Crystal record: BaCaMn2O6 (Fm-3m)

This crystal was modelled from BaSrTi2O6 (I-42m; itself made from SrTiO3 by substitution) by replacing Sr by Ca, then replacing Ti by Sn, then replacing Sn by Mn.

Structure relaxed by PBE in the program VASP. Relaxed separately: the machine-learned potential PET-OMat-S.

Computing times, on virtual CPUs of a shared server
Method | k-points | One run
PBE (VASP) | 7×7×7 | 3.8 min on 1 CPU
PET-OMat-S | n/a | under 1 s on 1 CPU
One run is the wall time to compute the 10-atom cell from scratch, at fixed geometry with those k-points, plus any analysis of its bands, orbitals and charges, which differs between methods.

A machine-learned potential finds that this structure, once disturbed, distorts and gains at least 20 meV per atom. PBE often misses the gap of magnetic compounds like this one. The formation energy's elemental references include antiferromagnetic fcc Mn. Bulk BaCaMn2O6 was computed with parallel spins. At its relaxed geometry under PBE, the lower of two antiparallel starts ends about 125 meV per magnetic atom lower, so the moment, gap and stability given are not the ground state's.

The crystal is cubic (Fm-3m). Its primitive cell in JSON:
{"lattice_angstrom": [[-2.7379, -4.7422, -0.0001], [2.7379, -1.5808, 4.4709], [-2.7379, 4.7422, 0.0001]], "species": ["O", "O", "O", "O", "O", "O", "Mn", "Mn", "Ca", "Ba"], "fractional": [[0.5, 0.5, 0.5], [0.0, 0.5, 0.0], [0.5, 0.0, 0.0], [0.0, 0.0, 0.5], [0.5, 0.0, 0.5], [0.0, 0.5, 0.5], [0.75, 0.25, 0.5], [0.25, 0.75, 0.5], [0.0, 0.0, 0.0], [0.5, 0.5, 0.0]]}

Property | PBE | PET-OMat-S
Formation energy (eV/atom) | −2.149 | n/a
Spin moment per atom (μB) | 0.60 | n/a
Volume per atom (Å³) | 11.61 | 11.99
Bulk modulus (GPa) | n/a | 117

It has no band gap in PBE, and the states at the Fermi level are mainly Mn d and O p.

At 0 K, PET-OMat-S finds it unstable, with imaginary vibration at the zone centre (down to 162i cm⁻¹).